Relaxed structures: Zr2Nb3CrN6

In Zr2Nb3CrN6, the spins of the Cr atoms were started parallel, alternating in sign from one plane of Cr to the next, or absent. The atoms, the lattice and the sizes of the moments relaxed in each state.

Zr2Nb3CrN6 (P3m1), spins ferromagnetic, unstable to distortion according to a learned potential, relaxed in PBEsol:
{"group": "P3m1", "cell": {"a": 3.118, "c": 15.038}, "sites": [["Cr", "1a", 0, 0, 0.5848], ["N", "1a", 0, 0, 0.3493], ["N", "1a", 0, 0, 0.8208], ["N", "1b", "1/3", "2/3", 0.5161], ["N", "1b", "1/3", "2/3", 0.9891], ["N", "1c", "2/3", "1/3", 0.1689], ["N", "1c", "2/3", "1/3", 0.6563], ["Nb", "1b", "1/3", "2/3", 0.7404], ["Nb", "1c", "2/3", "1/3", 0.4303], ["Nb", "1c", "2/3", "1/3", 0.9056], ["Zr", "1a", 0, 0, 0.0793], ["Zr", "1b", "1/3", "2/3", 0.2591]]}

Zr2Nb3CrN6 (P3m1), spins ferromagnetic, unstable to distortion according to a learned potential, relaxed in r2SCAN:
{"group": "P3m1", "cell": {"a": 3.139, "c": 15.292}, "sites": [["Cr", "1a", 0, 0, 0.5847], ["N", "1a", 0, 0, 0.3454], ["N", "1a", 0, 0, 0.8243], ["N", "1b", "1/3", "2/3", 0.513], ["N", "1b", "1/3", "2/3", 0.9895], ["N", "1c", "2/3", "1/3", 0.1687], ["N", "1c", "2/3", "1/3", 0.6597], ["Nb", "1b", "1/3", "2/3", 0.7459], ["Nb", "1c", "2/3", "1/3", 0.4246], ["Nb", "1c", "2/3", "1/3", 0.9067], ["Zr", "1a", 0, 0, 0.0792], ["Zr", "1b", "1/3", "2/3", 0.2584]]}

Zr2Nb3CrN6 (P3m1), spins alternating (0001) planes, relaxed in PBEsol:
{"group": "P3m1", "cell": {"a": 3.12, "c": 30.026}, "sites": [["Cr", "1b", "1/3", "2/3", 0.2924], ["Cr", "1b", "1/3", "2/3", 0.7926], ["N", "1a", 0, 0, 0.2581], ["N", "1a", 0, 0, 0.4946], ["N", "1a", 0, 0, 0.758], ["N", "1a", 0, 0, 0.9946], ["N", "1b", "1/3", "2/3", 0.1747], ["N", "1b", "1/3", "2/3", 0.4104], ["N", "1b", "1/3", "2/3", 0.6747], ["N", "1b", "1/3", "2/3", 0.9104], ["N", "1c", "2/3", "1/3", 0.0844], ["N", "1c", "2/3", "1/3", 0.3281], ["N", "1c", "2/3", "1/3", 0.5845], ["N", "1c", "2/3", "1/3", 0.8281], ["Nb", "1a", 0, 0, 0.3701], ["Nb", "1a", 0, 0, 0.8701], ["Nb", "1c", "2/3", "1/3", 0.2152], ["Nb", "1c", "2/3", "1/3", 0.4528], ["Nb", "1c", "2/3", "1/3", 0.7151], ["Nb", "1c", "2/3", "1/3", 0.9528], ["Zr", "1a", 0, 0, 0.1296], ["Zr", "1a", 0, 0, 0.6296], ["Zr", "1b", "1/3", "2/3", 0.0396], ["Zr", "1b", "1/3", "2/3", 0.5396]]}

Zr2Nb3CrN6 (P3m1), spins alternating (0001) planes, relaxed in r2SCAN:
{"group": "P3m1", "cell": {"a": 3.14, "c": 30.555}, "sites": [["Cr", "1b", "1/3", "2/3", 0.2924], ["Cr", "1b", "1/3", "2/3", 0.7924], ["N", "1a", 0, 0, 0.2565], ["N", "1a", 0, 0, 0.4947], ["N", "1a", 0, 0, 0.7565], ["N", "1a", 0, 0, 0.9947], ["N", "1b", "1/3", "2/3", 0.1727], ["N", "1b", "1/3", "2/3", 0.4121], ["N", "1b", "1/3", "2/3", 0.6727], ["N", "1b", "1/3", "2/3", 0.9121], ["N", "1c", "2/3", "1/3", 0.0844], ["N", "1c", "2/3", "1/3", 0.3299], ["N", "1c", "2/3", "1/3", 0.5844], ["N", "1c", "2/3", "1/3", 0.8299], ["Nb", "1a", 0, 0, 0.373], ["Nb", "1a", 0, 0, 0.8731], ["Nb", "1c", "2/3", "1/3", 0.2123], ["Nb", "1c", "2/3", "1/3", 0.4533], ["Nb", "1c", "2/3", "1/3", 0.7123], ["Nb", "1c", "2/3", "1/3", 0.9533], ["Zr", "1a", 0, 0, 0.1292], ["Zr", "1a", 0, 0, 0.6292], ["Zr", "1b", "1/3", "2/3", 0.0396], ["Zr", "1b", "1/3", "2/3", 0.5396]]}

Zr2Nb3CrN6 (started in P3m1), spins alternating (10-10) planes, relaxed in PBEsol:
{"group": "Pm", "cell": {"a": 5.41, "b": 3.124, "c": 15.005, "beta": 90.13}, "sites": [["Cr", "1a", 0.6683, 0, 0.5845], ["Cr", "1b", 0.1682, 0.5, 0.5845], ["N", "1a", 0.0004, 0, 0.5161], ["N", "1a", 0.3315, 0, 0.6575], ["N", "1a", 0.3332, 0, 0.169], ["N", "1a", 0.6645, 0, 0.8217], ["N", "1a", 0.6685, 0, 0.3485], ["N", "1a", 0.9997, 0, 0.9883], ["N", "1b", 0.1646, 0.5, 0.8217], ["N", "1b", 0.1685, 0.5, 0.3485], ["N", "1b", 0.4997, 0.5, 0.9883], ["N", "1b", 0.5004, 0.5, 0.5162], ["N", "1b", 0.8316, 0.5, 0.6575], ["N", "1b", 0.8332, 0.5, 0.169], ["Nb", "1a", 0.3332, 0, 0.9047], ["Nb", "1a", 0.3375, 0, 0.4289], ["Nb", "1a", 0.9966, 0, 0.7427], ["Nb", "1b", 0.4966, 0.5, 0.7426], ["Nb", "1b", 0.8331, 0.5, 0.9047], ["Nb", "1b", 0.8373, 0.5, 0.4289], ["Zr", "1a", 0.0002, 0, 0.2591], ["Zr", "1a", 0.6665, 0, 0.079], ["Zr", "1b", 0.1665, 0.5, 0.079], ["Zr", "1b", 0.5002, 0.5, 0.2591]]}

Zr2Nb3CrN6 (P3m1), no spin, relaxed in PBEsol:
{"group": "P3m1", "cell": {"a": 3.13, "c": 14.968}, "sites": [["Cr", "1a", 0, 0, 0.5673], ["N", "1a", 0, 0, 0.3498], ["N", "1a", 0, 0, 0.8213], ["N", "1b", "1/3", "2/3", 0.5238], ["N", "1b", "1/3", "2/3", 0.989], ["N", "1c", "2/3", "1/3", 0.1695], ["N", "1c", "2/3", "1/3", 0.6633], ["Nb", "1b", "1/3", "2/3", 0.7416], ["Nb", "1c", "2/3", "1/3", 0.4348], ["Nb", "1c", "2/3", "1/3", 0.9021], ["Zr", "1a", 0, 0, 0.0807], ["Zr", "1b", "1/3", "2/3", 0.2568]]}

Zr2Nb3CrN6 (P3m1), no spin, relaxed in r2SCAN:
{"group": "P3m1", "cell": {"a": 3.158, "c": 15.061}, "sites": [["Cr", "1a", 0, 0, 0.5649], ["N", "1a", 0, 0, 0.3485], ["N", "1a", 0, 0, 0.8216], ["N", "1b", "1/3", "2/3", 0.523], ["N", "1b", "1/3", "2/3", 0.9898], ["N", "1c", "2/3", "1/3", 0.1697], ["N", "1c", "2/3", "1/3", 0.6656], ["Nb", "1b", "1/3", "2/3", 0.7423], ["Nb", "1c", "2/3", "1/3", 0.4355], ["Nb", "1c", "2/3", "1/3", 0.9014], ["Zr", "1a", 0, 0, 0.0812], ["Zr", "1b", "1/3", "2/3", 0.2566]]}
